Relaxed structures from a DFT study of interstitial Cu in YOF (R-3m)

They can include metastable forms and reference structures, such as a clean host or a free molecule. Learned potentials proposed many of the starting structures, and made any amorphous part.

A periodic cell (CuF22O22Y22, charge +3, net moment 2 μB), relaxed in DD-RSH-CAM:
67
Lattice="7.5924 -6.5752 0 -7.5924 -2.1917 6.2998 -1.8981 -7.6711 -6.2998" pbc="T T T"
F -0.024 -8.752 -5.642
F 2.032 -11.998 -5.509
Y 1.801 -9.841 -4.717
Y -1.902 -9.856 -4.562
Y 3.8 -13.18 -4.534
O 0.037 -10.915 -4.007
O -1.881 -7.646 -3.982
O 3.964 -10.602 -3.834
Cu 3.807 -8.777 -3.106
O 0.014 -13.123 -2.339
O -5.704 -9.874 -2.287
O -1.901 -9.86 -2.32
O 2.096 -9.707 -2.331
O 3.758 -6.859 -2.337
O 0.015 -6.55 -2.293
O -3.833 -6.548 -2.331
O 5.677 -9.882 -1.969
Y -3.805 -10.947 -1.802
Y 0.011 -10.925 -1.802
Y -5.737 -7.696 -1.772
Y -1.907 -7.683 -1.761
Y 0.103 -4.42 -1.702
Y 1.781 -7.607 -1.614
Y 5.797 -7.555 -1.569
Y 3.733 -11.111 -1.539
F -1.823 -12.063 -0.804
F 1.832 -11.998 -0.712
F -0.004 -8.779 -0.741
F -7.629 -8.738 -0.706
F -3.81 -8.686 -0.72
F 2.001 -5.458 -0.689
F 0.004 -2.19 -0.697
F -1.907 -5.561 -0.639
F 3.871 -8.824 -0.537
F -3.798 -10.971 0.511
F -2.003 -14.255 0.65
F -0.027 -10.887 0.681
F 1.844 -7.67 0.688
F -5.73 -7.609 0.688
F 5.769 -7.581 0.726
F -3.829 -4.496 0.745
F 0.05 -4.392 0.672
F -1.878 -7.823 0.77
Y -1.8 -12.113 1.407
Y -3.859 -8.685 1.598
Y -7.601 -8.768 1.736
Y 0.041 -8.753 1.735
Y 3.794 -8.775 1.75
Y -1.877 -5.484 1.745
Y 1.916 -5.472 1.749
Y -5.709 -5.475 1.777
O -5.675 -9.875 2.207
O -1.898 -3.288 2.243
O 1.892 -9.861 2.294
O -3.797 -6.633 2.332
O 0.016 -6.577 2.275
O 3.801 -6.593 2.276
O -7.67 -6.542 2.326
O -2.124 -10.184 2.448
O -0.027 -8.764 3.954
O -5.687 -5.497 3.99
O -1.897 -5.47 3.983
Y -3.771 -6.559 4.532
Y 0.019 -6.559 4.494
Y -5.69 -3.283 4.543
F -1.969 -7.666 5.545
F -3.851 -4.441 5.571

A periodic cell (CuF22O22Y22, charge +3, net moment 2 μB), relaxed in HSE06:
67
Lattice="7.5924 -6.5752 0 -7.5924 -2.1917 6.2998 -1.8981 -7.6711 -6.2998" pbc="T T T"
F -0.028 -8.749 -5.645
F 2.038 -11.99 -5.511
Y 1.806 -9.825 -4.715
Y -1.901 -9.861 -4.557
Y 3.797 -13.185 -4.531
O 0.039 -10.913 -4.008
O -1.886 -7.651 -3.982
O 3.96 -10.616 -3.839
Cu 3.819 -8.782 -3.106
O 0.009 -13.124 -2.336
O -5.706 -9.867 -2.282
O -1.898 -9.864 -2.314
O 2.097 -9.718 -2.34
O 3.771 -6.852 -2.346
O -3.827 -6.542 -2.329
O 0.009 -6.548 -2.296
O 5.665 -9.877 -2.011
Y -3.805 -10.946 -1.802
Y 0.013 -10.93 -1.801
Y -5.735 -7.686 -1.77
Y -1.904 -7.684 -1.759
Y 0.09 -4.414 -1.717
Y 1.789 -7.607 -1.627
Y 5.787 -7.582 -1.559
Y 3.749 -11.093 -1.528
F -1.823 -12.064 -0.797
F 1.835 -11.993 -0.704
F 0.003 -8.782 -0.743
F -7.634 -8.739 -0.706
F -3.809 -8.689 -0.726
F 2.007 -5.457 -0.691
F 0.001 -2.197 -0.697
F -1.907 -5.56 -0.637
F 3.847 -8.808 -0.528
F -3.794 -10.972 0.514
F -2.009 -14.26 0.652
F -0.025 -10.883 0.683
F 1.845 -7.666 0.692
F -5.732 -7.611 0.679
F 5.759 -7.596 0.739
F 0.046 -4.393 0.666
F -1.877 -7.832 0.769
F -3.822 -4.484 0.756
Y -1.79 -12.119 1.422
Y -3.866 -8.694 1.599
Y -7.605 -8.77 1.731
Y 0.044 -8.748 1.736
Y -1.874 -5.489 1.75
Y 1.92 -5.466 1.746
Y 3.792 -8.775 1.758
Y -5.705 -5.475 1.773
O -5.692 -9.864 2.212
O -1.896 -3.292 2.246
O 1.89 -9.861 2.294
O -3.797 -6.632 2.33
O 0.021 -6.574 2.275
O 3.8 -6.59 2.277
O -7.656 -6.548 2.312
O -2.116 -10.172 2.441
O -0.035 -8.77 3.954
O -5.688 -5.495 3.989
O -1.896 -5.471 3.991
Y -3.769 -6.558 4.534
Y 0.014 -6.564 4.496
Y -5.695 -3.282 4.54
F -1.971 -7.674 5.555
F -3.85 -4.435 5.565

A periodic cell (CuF22O22Y22, charge +3), relaxed in DD-RSH-CAM:
67
Lattice="7.5924 -6.5752 0 -7.5924 -2.1917 6.2998 -1.8981 -7.6711 -6.2998" pbc="T T T"
F -0.03 -8.762 -5.641
F 2.044 -11.967 -5.501
Y 1.793 -9.775 -4.736
Y 3.79 -13.241 -4.571
Y -1.878 -9.879 -4.525
O -1.89 -7.691 -3.975
O 0.08 -10.897 -3.909
O 3.857 -10.419 -3.934
Cu 3.808 -8.763 -3.142
O 2.34 -9.531 -2.358
O -3.793 -6.47 -2.381
O -0.015 -13.146 -2.296
O -1.911 -9.882 -2.276
O -5.69 -9.834 -2.259
O 3.76 -7.105 -2.349
O -0.044 -6.532 -2.269
O 5.786 -9.935 -2.179
Y -3.803 -10.937 -1.764
Y -1.909 -7.669 -1.763
Y -5.707 -7.644 -1.767
Y -0.084 -11.003 -1.702
Y 0.056 -4.372 -1.712
Y 5.825 -7.752 -1.55
Y 1.741 -7.552 -1.624
Y 3.919 -11.027 -1.521
F 1.863 -11.846 -0.763
F 0.072 -8.845 -0.775
F -3.783 -8.603 -0.765
F -1.84 -12.074 -0.664
F -7.671 -8.742 -0.685
F 2.082 -5.464 -0.716
F -1.897 -5.601 -0.572
F 0.056 -2.191 -0.646
F 4.011 -8.902 -0.449
F -3.984 -10.817 0.462
F -5.669 -7.544 0.585
F -2.057 -14.255 0.732
F 1.867 -7.646 0.678
F 0.104 -4.402 0.7
F -0.046 -10.874 0.791
F -1.836 -7.873 0.779
F 5.792 -7.618 0.755
F -3.783 -4.54 0.779
Y -3.893 -8.692 1.535
Y -1.716 -12.167 1.64
Y -7.622 -8.773 1.727
Y 0.111 -8.715 1.717
Y 3.83 -8.784 1.779
Y -5.656 -5.475 1.777
Y -1.859 -5.501 1.781
Y 1.932 -5.449 1.778
O -5.758 -9.785 2.193
O 1.937 -9.838 2.29
O -7.522 -6.612 2.283
O 0.042 -6.573 2.31
O 3.799 -6.586 2.284
O -1.876 -3.311 2.273
O -2.316 -10.187 2.374
O -3.773 -6.674 2.394
O -0.053 -8.823 3.923
O -5.676 -5.454 3.989
O -1.875 -5.464 4.03
Y -0.007 -6.6 4.536
Y -5.687 -3.266 4.539
Y -3.764 -6.48 4.584
F -2.017 -7.753 5.516
F -3.867 -4.432 5.559

A periodic cell (CuF22O22Y22, charge +2, atomic moments summing to 0.9 μB), relaxed in r2SCAN:
67
Lattice="7.5924 -6.5752 0 -7.5924 -2.1917 6.2998 -1.8981 -7.6711 -6.2998" pbc="T T T"
F 0.027 -8.745 -5.604
Y -1.895 -9.839 -4.573
Y 1.909 -9.845 -4.581
Y 3.914 -13.065 -4.54
O -0.014 -10.928 -4.008
O 3.81 -10.929 -4.003
O -1.883 -7.65 -4.011
O 1.959 -7.631 -3.989
O 0.047 -13.173 -2.33
O 1.887 -9.873 -2.312
O 5.711 -9.873 -2.305
O -5.687 -9.775 -2.331
O -1.9 -9.846 -2.303
O -3.853 -6.594 -2.324
O -0.014 -6.575 -2.303
O 3.802 -6.576 -1.918
Y 1.783 -7.737 -1.774
Y 5.82 -7.74 -1.77
Y -0.007 -10.959 -1.73
Y 3.79 -10.956 -1.734
Y -3.77 -10.932 -1.743
Y -5.7 -7.651 -1.665
Y -1.91 -7.669 -1.735
Y 0.001 -4.385 -1.74
F -1.879 -12.054 -0.711
F -5.687 -11.974 -0.73
F 1.884 -12.034 -0.678
F -7.592 -8.753 -0.685
F -3.795 -8.756 -0.661
F -0.026 -8.778 -0.701
F -1.921 -5.481 -0.71
F 0.04 -2.189 -0.697
F 3.803 -8.81 -0.631
F 1.88 -5.462 -0.632
Cu 3.798 -6.563 -0.011
F 1.885 -7.683 0.613
F 5.717 -7.671 0.619
F 3.789 -4.315 0.615
F -1.866 -14.217 0.684
F -3.782 -10.957 0.67
F -0.017 -10.939 0.701
F -5.692 -7.664 0.651
F -1.89 -7.667 0.667
F -3.799 -4.44 0.713
F -0.035 -4.364 0.682
Y -1.888 -12.037 1.718
Y -7.578 -8.751 1.724
Y -3.786 -8.764 1.656
Y 0 -8.757 1.726
Y -5.716 -5.484 1.729
Y -1.896 -5.493 1.715
Y 3.798 -8.893 1.76
Y 1.776 -5.391 1.756
O 3.794 -6.551 1.897
O 1.893 -9.867 2.296
O -1.941 -9.821 2.316
O -7.586 -6.574 2.29
O -3.797 -6.638 2.316
O -0.013 -6.571 2.287
O -1.892 -3.296 2.29
O 0.016 -8.751 4
O -5.697 -5.45 3.997
O -1.888 -5.455 3.993
Y -3.795 -6.425 4.525
Y 0.005 -6.565 4.561
Y -5.691 -3.252 4.571
F -1.884 -7.642 5.673
